Crystal record: WPd2Se6 (C2/m)

WPd2Se6 was built from PtPd2Se6 (C2/m) by replacing Pt by W.

Method
We optimised the atoms and lattice with plane-wave r2SCAN+rVV10 in our DFT code, keeping the symmetry. We then ran the hybrid HSE06 (our DFT code) and the hybrid HSEsol (our DFT code) on the result. For comparison we relaxed it with rVV10 (our DFT code).

Computing times, on virtual CPUs of a shared Intel Xeon server
Method | k-points | One run
r2SCAN+rVV10 (our DFT code) | 8×8×8 | 3.2 min on 2 CPUs
r2SCAN+rVV10 (VASP) | 8×8×8 | not given
rVV10 (our DFT code) | 8×8×8 | 2.4 min on 2 CPUs
r2SCAN+SOC (our DFT code) | 8×8×8 | 2.5 min on 6 CPUs
r2SCAN-L (VASP) | 8×8×8 | not given
HSEsol (our DFT code) | 8×8×8 | 1.9 min on 16 CPUs
HSE06 (our DFT code) | 8×8×8 | 1.8 min on 16 CPUs
PBEsol+DMFT (w2dynamics) | 10×10×4 | not given
One run is the wall time to compute the 9-atom cell from scratch, at fixed geometry with those k-points, plus any analysis of its bands, orbitals and charges, which differs between methods. DMFT's k-points and times are for primitive cells, which can have fewer atoms, and one run covers its bands and all the iterations of its loop.

A machine-learned potential finds that this structure, once disturbed, distorts and gains at least 53 meV per atom. HSE06 tends to make a metal's bands too wide and its moments too large, so a GGA is often nearer to measurement. HSEsol tends to make a metal's bands too wide and its moments too large, so a GGA is often nearer to measurement. HSEsol is HSE06's screened hybrid on PBEsol in place of PBE. The density of states is a broadened average over interpolated bands, and can be 20% or more from the value at the Fermi level itself.

Structure
data_WPd2Se6
_symmetry_space_group_name_H-M 'C2/m'
_symmetry_Int_Tables_number 12
_cell_length_a 12.867
_cell_length_b 3.565
_cell_length_c 8.306
_cell_angle_alpha 90
_cell_angle_beta 99.36
_cell_angle_gamma 90
loop_
_atom_site_label
_atom_site_fract_x
_atom_site_fract_y
_atom_site_fract_z
Se1 0.0225 0 0.3031
Se2 0.3071 0 0.3629
Se3 0.6427 0 0.0163
Pd1 0.6678 0 0.3301
W1 0 0 0

Properties
Method | Formation energy (eV/atom) | Volume per atom (Å³) | Density of states at E_F (states/eV per atom)
r2SCAN+rVV10 | −0.251 | 20.89 | 0.62
HSE06 | n/a | n/a | 0.45
rVV10 | −0.180 | 21.81 | 0.70
HSEsol | n/a | n/a | 0.46

It has no band gap in r2SCAN+rVV10, and the states at the Fermi level are mainly Se p and W d. It has none in HSEsol or HSE06 either. Dynamical mean-field theory (PBEsol+DMFT in w2dynamics; U = 5.1 eV and J = 0.7 eV on Pd d; a static U of 3 eV on Se p) describes the paramagnet at 600 K. Such results depend on U and J, and some true Mott insulators stay metals. The paramagnet is a Fermi liquid. It has a mass enhancement of 1.0 and no large unscreened d moment.